Computed properties of Y8RuCu2 (C2/m)

The starting structure is a calculated one from the Alexandria database (agm003527405).

We optimised the atoms and lattice with plane-wave r2SCAN in our DFT code, keeping the symmetry. We then ran the hybrid HSE06 (our DFT code) on the result. For comparison we relaxed it with PBEsol (our DFT code) and the machine-learned potential MACE-MPA-0.

Computing times, on virtual CPUs of a shared AMD EPYC server
Method | k-points | One run
r2SCAN (our DFT code) | 7×7×5 | 86 s on 2 CPUs
r2SCAN (VASP) | 7×7×5 | not given
PBEsol (our DFT code) | 7×7×5 | 2 min on 1 CPU
r2SCAN+D3(BJ)-ATM (our DFT code) | 7×7×5 | 1.9 min on 1 CPU
HSE06 (our DFT code) | 7×7×5 | 92 s on 12 CPUs
HISS (our DFT code) | 7×7×5 | 64 s on 12 CPUs
MACE-MPA-0 | n/a | under 1 s on 1 CPU
One run is the wall time to compute the 11-atom cell from scratch, at fixed geometry with those k-points, plus any analysis of its bands, orbitals and charges, which differs between methods.

HSE06 tends to make a metal's bands too wide and its moments too large, so a GGA is often nearer to measurement. The density of states is a broadened average over interpolated bands, and can be 20% or more from the value at the Fermi level itself.

{"space_group": "C2/m (No. 12)", "abc_angstrom": [17.317, 5.143, 6.692], "angles": [90, 107.78, 90], "sites": [["Cu", "4i", 0.3164, 0, 0.2814], ["Y", "4i", 0.0902, 0, 0.437], ["Y", "4i", 0.8323, 0, 0.0236], ["Y", "4i", 0.3029, 0, 0.6777], ["Y", "4i", 0.4661, 0, 0.2017], ["Ru", "2a", 0, 0, 0]]}

At 0 K, PBEsol finds no imaginary vibration at the zone centre.

Property | r2SCAN | HSE06 | PBEsol | MACE-MPA-0
Formation energy (eV/atom) | −0.190 | n/a | −0.155 | −0.165
Volume per atom (Å³) | 25.80 | n/a | 24.63 | 25.91
Bulk modulus (GPa) | n/a | n/a | 60 | 63
Density of states within 0.4 eV of E_F (states/eV per atom) | 0.78 | 0.59 | 0.86 | n/a
Shear modulus (GPa) | n/a | n/a | 24 | 20
Debye temperature from elasticity (K) | n/a | n/a | 232 | 215
Highest phonon at Γ (cm⁻¹) | n/a | n/a | 186 | 170

It has no band gap in r2SCAN. It has none in HSE06 or HISS either.